Relaxed structures: GaAl3Te4

In GaAl3Te4, every Te atom was replaced by S or Se. Each began in the structure of GaAl3Te4, and the atoms and the lattice relaxed within its symmetry.

GaAl3Te4 (I-42m), unstable to distortion according to a learned potential, relaxed in PBEsol:
{"group": "I-42m", "cell": {"a": 7.922, "c": 6.564}, "sites": [["Al", "2b", 0, 0, 0.5], ["Al", "4c", 0, 0.5, 0], ["Ga", "2a", 0, 0, 0], ["Te", "8i", 0.1861, 0.1861, 0.2513]]}

GaAl3Se4 (I-42m), held on the lattice of GaAl3Te4, relaxed in PBEsol:
{"group": "I-42m", "cell": {"a": 7.963, "c": 6.542}, "sites": [["Al", "2b", 0, 0, 0.5], ["Al", "4c", 0, 0.5, 0], ["Ga", "2a", 0, 0, 0], ["Se", "8i", 0.1633, 0.1633, 0.252]]}
